Relaxed structures: InGa3P2Sb2

One point defect at a time was put into InGa3P2Sb2: In-on-Ga antisite (next to 4 Sb); P-on-In antisite. The perfect cell has 32 atoms. Its lattice was held, and the atoms relaxed.

A neutral In-on-Ga antisite (next to 4 Sb) in InGa3P2Sb2 (P-4m2), 32-atom cell, relaxed in r2SCAN:
{"group": "I-4m2", "cell": {"a": 8.357, "c": 23.605}, "sites": [["Ga", "2b", 0, 0, 0.5], ["Ga", "4f", 0, 0.5, 0.0005], ["Ga", "16j", 0.2467, 0.2478, 0.6345], ["In", "2a", 0, 0, 0], ["In", "2c", 0, 0.5, 0.25], ["In", "2d", 0, 0.5, 0.75], ["In", "4e", 0, 0, 0.2477], ["P", "8i", 0, 0.2467, 0.3114], ["P", "8i", 0, 0.2519, 0.8137], ["Sb", "8i", 0, 0.25, 0.5661], ["Sb", "8i", 0, 0.2599, 0.0704]]}

A neutral In-on-Ga antisite (next to 4 Sb) in InGa3P2Sb2 (P-4m2), 32-atom cell, relaxed in PBEsol:
{"group": "I-4m2", "cell": {"a": 8.328, "c": 23.512}, "sites": [["Ga", "2c", 0, 0.5, 0.25], ["Ga", "4e", 0, 0, 0.2496], ["Ga", "16j", 0.2465, 0.2522, 0.3848], ["In", "2a", 0, 0, 0], ["In", "2b", 0, 0, 0.5], ["In", "2d", 0, 0.5, 0.75], ["In", "4f", 0, 0.5, 0.5024], ["P", "8i", 0, 0.248, 0.5636], ["P", "8i", 0, 0.2533, 0.0613], ["Sb", "8i", 0, 0.2401, 0.8206], ["Sb", "8i", 0, 0.25, 0.3162]]}

A neutral In-on-Ga antisite (next to 4 Sb) in InGa3P2Sb2 (P-4m2), 32-atom cell, relaxed in r2SCAN+SOC:
{"group": "I-4m2", "cell": {"a": 8.356, "c": 23.599}, "sites": [["Ga", "2b", 0, 0, 0.5], ["Ga", "4f", 0, 0.5, 0.0005], ["Ga", "16j", 0.2467, 0.2478, 0.6345], ["In", "2a", 0, 0, 0], ["In", "2c", 0, 0.5, 0.25], ["In", "2d", 0, 0.5, 0.75], ["In", "4e", 0, 0, 0.2477], ["P", "8i", 0, 0.2467, 0.3114], ["P", "8i", 0, 0.2519, 0.8136], ["Sb", "8i", 0, 0.25, 0.5661], ["Sb", "8i", 0, 0.2599, 0.0704]]}

A neutral P-on-In antisite in InGa3P2Sb2 (P-4m2), 32-atom cell, relaxed in r2SCAN:
{"group": "I-4m2", "cell": {"a": 8.357, "c": 23.605}, "sites": [["Ga", "2a", 0, 0, 0], ["Ga", "2b", 0, 0, 0.5], ["Ga", "4f", 0, 0.5, 0.0031], ["Ga", "16j", 0.2457, 0.2519, 0.635], ["In", "2c", 0, 0.5, 0.25], ["In", "4e", 0, 0, 0.2502], ["P", "2d", 0, 0.5, 0.75], ["P", "8i", 0, 0.2494, 0.313], ["P", "8i", 0, 0.2599, 0.8086], ["Sb", "8i", 0, 0.2455, 0.0691], ["Sb", "8i", 0, 0.2524, 0.5657]]}

A neutral P-on-In antisite in InGa3P2Sb2 (P-4m2), 32-atom cell, relaxed in PBEsol:
{"group": "I-4m2", "cell": {"a": 8.328, "c": 23.512}, "sites": [["Ga", "2a", 0, 0, 0], ["Ga", "2b", 0, 0, 0.5], ["Ga", "4f", 0, 0.5, 0.0066], ["Ga", "16j", 0.241, 0.2523, 0.6363], ["In", "2c", 0, 0.5, 0.25], ["In", "4e", 0, 0, 0.2504], ["P", "2d", 0, 0.5, 0.75], ["P", "8i", 0, 0.2491, 0.3129], ["P", "8i", 0, 0.2688, 0.8053], ["Sb", "8i", 0, 0.2411, 0.0717], ["Sb", "8i", 0, 0.2548, 0.5645]]}

A neutral P-on-In antisite in InGa3P2Sb2 (P-4m2), 32-atom cell, relaxed in r2SCAN+SOC:
{"group": "I-4m2", "cell": {"a": 8.356, "c": 23.599}, "sites": [["Ga", "2a", 0, 0, 0], ["Ga", "2b", 0, 0, 0.5], ["Ga", "4f", 0, 0.5, 0.0032], ["Ga", "16j", 0.2457, 0.2521, 0.6351], ["In", "2c", 0, 0.5, 0.25], ["In", "4e", 0, 0, 0.2501], ["P", "2d", 0, 0.5, 0.75], ["P", "8i", 0, 0.2494, 0.313], ["P", "8i", 0, 0.2594, 0.8086], ["Sb", "8i", 0, 0.2455, 0.0691], ["Sb", "8i", 0, 0.2525, 0.5657]]}
